Hf3Zr4TaS16 (P3m1)

This crystal was modelled from ZrS2 (P-3m1) by making a 4 + 4 superlattice of Zr and Hf (0001) planes, then replacing 25% of the Hf by Ta in an ordered pattern.

We optimised the atoms and lattice with plane-wave PBE+D3(BJ) in VASP, keeping the symmetry.

Computing times, on virtual CPUs of a shared server
Method | k-points | One run
PBE+D3(BJ) (VASP) | 11×11×1 | 4.1 min on 8 CPUs
One run is the wall time to compute the 24-atom cell from scratch, at fixed geometry with those k-points, plus any analysis of its bands, orbitals and charges, which differs between methods.

The density of states is a broadened average over interpolated bands, and can be 20% or more from the value at the Fermi level itself. The formation energy's elemental references include the S8 molecule.

The crystal is trigonal (P3m1). Its primitive cell in extended XYZ format, in Å:
24
Lattice="3.5814 0 0 -1.7907 3.1016 0 0 0 45.8769" pbc="T T T"
S 1.791 1.034 4.198
S 1.791 1.034 9.957
S 1.791 1.034 15.724
S 1.791 1.034 21.463
S 1.791 1.034 27.219
S 1.791 1.034 32.972
S 1.791 1.034 38.717
S 1.791 1.034 44.433
S 0 2.068 1.42
S 0 2.068 7.122
S 0 2.068 12.88
S 0 2.068 18.648
S 0 2.068 24.436
S 0 2.068 30.191
S 0 2.068 35.945
S 0 2.068 41.691
Ta 0 0 45.864
Hf 0 0 5.662
Hf 0 0 11.42
Hf 0 0 17.187
Zr 0 0 22.95
Zr 0 0 28.705
Zr 0 0 34.457
Zr 0 0 40.2

Property | PBE+D3(BJ)
Formation energy (eV/atom) | −1.595
Volume per atom (Å³) | 21.23
Density of states within 0.4 eV of E_F (states/eV per atom) | 0.13

It has no band gap in PBE+D3(BJ), and the states at the Fermi level are mainly Ta d.

Its PBE+D3(BJ) energy of mixing from HfZrS4 and ZrTaS4 in the P-3m1 structure is +6 meV/atom.